Relaxed structures: Ge4S2SeTe

The amount of P in Ge4S2SeTe was varied, by putting it in place of one S atom (site 2 of 2) in cells of 32 and 16 atoms. In each cell the atoms and the lattice relaxed.

Ge4S2SeTe (Pm), relaxed in rev-vdW-DF2 (VASP):
{"group": "Pm", "cell": {"a": 4.45, "b": 3.866, "c": 10.951, "beta": 90.19}, "sites": [["Ge", "1a", 0.597, 0, 0.3766], ["Ge", "1a", 0.9409, 0, 0.8622], ["Ge", "1b", 0.139, 0.5, 0.1274], ["Ge", "1b", 0.3454, 0.5, 0.6108], ["S", "1a", 0.4917, 0, 0.1589], ["S", "1a", 0.9957, 0, 0.6432], ["Se", "1b", 0.9866, 0.5, 0.3584], ["Te", "1b", 0.5038, 0.5, 0.8624]]}

Ge4S2SeTe (Pm), relaxed in LDA (CP2K):
{"group": "Pm", "cell": {"a": 4.329, "b": 3.799, "c": 10.599, "beta": 90.26}, "sites": [["Ge", "1a", 0.5948, 0, 0.3812], ["Ge", "1a", 0.9444, 0, 0.8637], ["Ge", "1b", 0.1386, 0.5, 0.1246], ["Ge", "1b", 0.3447, 0.5, 0.6048], ["S", "1a", 0.4936, 0, 0.1594], ["S", "1a", 0.9934, 0, 0.6411], ["Se", "1b", 0.986, 0.5, 0.361], ["Te", "1b", 0.5045, 0.5, 0.8642]]}

P substituting for S (site 2 of 2) in Ge4S2SeTe (Pm), 12.5% P, relaxed in rev-vdW-DF2 (VASP):
32
Lattice="8.8145 0 -0.0489 4.4072 -7.6672 -0.0244 -4.3473 0 -11.0762" pbc="T T T"
Ge 5.073 -5.754 -9.676
Ge 0.666 -1.913 -9.652
Ge 5.072 -1.911 -9.667
Ge 0.665 -5.756 -9.642
S 6.657 -3.834 -9.356
S 2.26 0 -9.359
S 2.249 -3.834 -9.332
S -2.165 0 -9.27
Se 8.827 -5.737 -7.162
Se 4.448 -5.756 -7.124
Se 0.041 -1.912 -7.1
Se 4.42 -1.93 -7.137
Ge 7.084 -3.811 -6.959
Ge 2.676 -3.856 -6.934
Ge -1.691 0 -6.877
Ge 2.68 0 -6.943
Ge 10.232 -5.809 -4.43
Ge 5.824 -1.858 -4.406
Ge 6.069 -5.786 -4.234
Ge 1.661 -1.881 -4.21
P 4.176 0 -4.155
S 8.778 -3.809 -4.054
S 4.37 -3.858 -4.029
S 0.072 0 -3.935
Ge 4.15 0 -1.805
Ge 4.149 -3.875 -1.667
Ge 8.556 -3.792 -1.692
Te 10.987 -5.767 -1.586
Te 6.58 -1.9 -1.562
Ge -0.285 0 -1.54
Te 6.651 -5.736 -1.437
Te 2.243 -1.931 -1.412

P substituting for S (site 2 of 2) in Ge4S2SeTe (Pm), 12.5% P, relaxed in LDA (CP2K):
32
Lattice="8.5883 0 -0.0435 4.2942 -7.5309 -0.0217 -4.2407 0 -10.7327" pbc="T T T"
Ge 0.639 -5.657 -9.373
Ge 4.932 -5.649 -9.398
Ge 0.638 -1.882 -9.376
Ge 4.933 -1.874 -9.395
S 6.488 -3.765 -9.063
S 2.204 0 -9.069
S 2.194 -3.766 -9.041
S -2.108 0 -8.975
Se 4.328 -5.652 -6.871
Se 8.583 -5.631 -6.916
Se 4.289 -1.9 -6.894
Se 0.034 -1.879 -6.849
Ge 2.584 -3.792 -6.673
Ge 6.878 -3.739 -6.695
Ge 2.588 0 -6.685
Ge -1.657 0 -6.612
Ge 9.97 -5.703 -4.347
Ge 5.676 -1.828 -4.325
Ge 5.912 -5.685 -4.159
Ge 1.618 -1.846 -4.137
P 4.069 0 -4.038
S 4.254 -3.8 -3.92
S 8.548 -3.731 -3.942
S 0.062 0 -3.826
Ge 4.062 0 -1.729
Ge 4.059 -3.805 -1.597
Ge 8.353 -3.726 -1.619
Te 10.712 -5.663 -1.51
Te 6.417 -1.868 -1.488
Ge -0.262 0 -1.465
Te 6.489 -5.634 -1.379
Te 2.195 -1.897 -1.357

P substituting for S (site 2 of 2) in Ge4S2SeTe (Pm), 25% P, relaxed in rev-vdW-DF2 (VASP):
16
Lattice="-4.2895 3.8379 0.0623 4.2895 3.8379 -0.0623 0.1519 -3.8379 -11.3216" pbc="T T T"
Ge 0.779 -1.906 -9.791
Ge 0.779 1.906 -9.791
S -1.922 0 -9.455
S 2.378 0 -9.539
Se 0.217 -1.904 -7.211
Se 0.217 1.904 -7.211
Ge -1.558 0 -7.061
Ge 2.757 0 -7.095
Ge 1.433 1.965 -4.356
Ge -2.856 1.873 -4.294
P -0.216 3.838 -4.238
S -0.105 0 -4.082
Ge -0.309 3.838 -1.899
Ge -0.219 0 -1.703
Te 2.065 1.947 -1.455
Te -2.225 1.891 -1.393
